Computed properties of SrNb2S6 (P-31m)

This crystal was derived from SrNb2O6 (P-31m) by replacing O by S.

Method
Structure relaxed by HSE06 in the program VASP. Also run on that structure: the hybrid M06-SX (VASP). Relaxed separately: r2SCAN (VASP).

Computing times, on virtual CPUs of a shared AMD EPYC server
Method | k-points | One run
HSE06 (VASP) | 2×2×2 | not given
r2SCAN (VASP) | 5×5×4 | not given
M06-SX (VASP) | 3×3×2 | not given
PBEsol+DMFT (w2dynamics) | 6×6×6 | 12 min on 8 CPUs
One run is the wall time to compute the 9-atom cell from scratch, at fixed geometry with those k-points, plus any analysis of its bands, orbitals and charges, which differs between methods. Semilocal runs correct the energies, forces and stresses of HSE06 (VASP) for a coarse k-mesh, and a single run's time leaves them out. DMFT's k-points and times are for primitive cells, which can have fewer atoms, and one run covers its bands and all the iterations of its loop.

A machine-learned potential finds that this structure, once disturbed, distorts and gains at least 20 meV per atom. The formation energy's elemental references include the S8 molecule. Optical values are for the mean permittivity over polarisations, from direct transitions, broadened by 0.1 eV or more, and lack excitons, local fields and phonons. They have a k-mesh of their own (8×8×6), which can leave them a few per cent off. For M06-SX they come from the transitions of r2SCAN, all moved by the difference between the direct gaps, which can jump by a few tenths of an eV where that gap changes its k-point or its bands. For HSE06 they come from its own bands, often on a coarser mesh. The onset of absorption is not the band gap. In tests on known crystals, it was typically 23% too low in PBEsol and 8% too low in r2SCAN, but 9% too high with the hybrid HSE06. In tests on transparent crystals, the index at 589 nm was typically 11% too high in PBEsol and 6% too high in r2SCAN, and 3 or 4% off with the hybrid HSE06. M06-SX is a screened hybrid meta-GGA of the Minnesota family, meant for both molecules and solids. The HSE06 k-mesh is coarse, which can put its gap about 0.1 eV off.

Structure
The crystal is trigonal (P-31m). Its primitive cell in POSCAR format:
SrNb2S6
1.0
-6.3291 0 0
3.1646 -5.4812 0
0 0 6.4307
S Sr Nb
6 1 2
Direct
0.3876 0 0.2766
0.6124 0 0.7234
0 0.3876 0.2766
0 0.6124 0.7234
0.6124 0.6124 0.2766
0.3876 0.3876 0.7234
0 0 0
0.3333 0.6667 0.5
0.6667 0.3333 0.5

Sr has 6 S at 3.03 Å; Nb has 6 S at 2.43 Å.

Properties
Property | Method and value
Band gap (eV) | HSE06 gives 1.80, r2SCAN gives 1.25, M06-SX gives 2.12
Formation energy (eV/atom) | HSE06 gives −1.204, r2SCAN gives −1.313
Volume per atom (Å³) | HSE06 gives 24.79, r2SCAN gives 24.92
Onset of strong absorption (10 per μm), in eV | HSE06 gives 1.95, r2SCAN gives 1.40, M06-SX gives 2.20
Reflectance at 589 nm (%) | HSE06 gives 37.3, r2SCAN gives 36.8, M06-SX gives 36.1
Refractive index at 589 nm | HSE06 gives 3.84, r2SCAN gives 3.00, M06-SX gives 4.01

In HSE06 the gap is indirect. Dynamical mean-field theory (PBEsol+DMFT in w2dynamics; U = 3 eV and J = 0.48 eV on Nb d; a static U of 3 eV on S p) describes the paramagnet at 600 K. Such results depend on U and J, and a gap is typically 0.6 eV off. The paramagnet is an insulator, whose states are 6% Nb d just below the gap and 75% just above. It has a gap of about 1.2 eV and no large unscreened d moment.

Stability
At 0 K, PBEsol in the program VASP finds it unstable, with imaginary vibration at the zone centre (down to 108i cm⁻¹).